Crystal record: MgCd2Zn4O7 (R3m)

The starting structure is that of ZnO (F-43m), with 1/7 of the Zn replaced by Mg and 2/7 of the Zn replaced by Cd in one ordered arrangement.

Method
We optimised the atoms and lattice with plane-wave r2SCAN in our DFT code, keeping the symmetry. We then ran the hybrid HSE06 (our DFT code) on the result. For comparison we relaxed it with PBEsol (our DFT code).

Computing times, on virtual CPUs of a shared AMD EPYC server
Method | k-points | One run
r2SCAN (our DFT code) | 12×12×12 | 5.3 min on 2 CPUs
r2SCAN (VASP) | 12×12×12 | not given
PBEsol (our DFT code) | 12×12×12 | 2.6 min on 2 CPUs
r2SCAN+D3(BJ) (our DFT code) | 12×12×12 | 2.4 min on 2 CPUs
HISS (our DFT code) | 7×7×7 | 58 s on 12 CPUs
HSE06 (our DFT code) | 7×7×7 | 55 s on 12 CPUs
One run is the wall time to compute the 14-atom cell from scratch, at fixed geometry with those k-points, plus any analysis of its bands, orbitals and charges, which differs between methods.

Structure
Trigonal, R3m (No. 160, hexagonal axes), with a = 3.295 Å, c = 57.847 Å
O 3a (0, 0, 0.6777), 3a (0, 0, 0.3887), 3a (0, 0, 0.1107), 3a (0, 0, 0.8216), 3a (0, 0, 0.5330), 3a (0, 0, 0.2550), 3a (0, 0, 0.9660)
Mg 3a (0, 0, 0.7116)
Zn 3a (0, 0, 0.9998), 3a (0, 0, 0.1442), 3a (0, 0, 0.8555), 3a (0, 0, 0.2885)
Cd 3a (0, 0, 0.4267), 3a (0, 0, 0.5710)

Mg has 4 O at 1.96 to 2.00 Å; Zn has 4 O at 1.94 to 2.01 Å; Cd has 4 O at 2.15 to 2.20 Å.

Stability
At 0 K, the machine-learned potential SevenNet-0 finds no imaginary vibration in a supercell of 56 atoms.

Properties
Property | Method and value
Band gap (eV) | r2SCAN gives 0.62, HSE06 gives 1.69, PBEsol gives 0.17
Formation energy (eV/atom) | r2SCAN gives −1.628, PBEsol gives −1.465
Volume per atom (Å³) | r2SCAN gives 12.95, PBEsol gives 12.89
Harmonic-mean electron mass (m_e) | r2SCAN gives 0.165
Harmonic-mean hole mass (m_e) | r2SCAN gives 0.68

In r2SCAN the gap is direct; the valence edge is mainly O p; the conduction edge is mainly Zn s, Cd s and O s. The hybrid HISS in our DFT code disagrees on the band gap, giving 2.48 eV.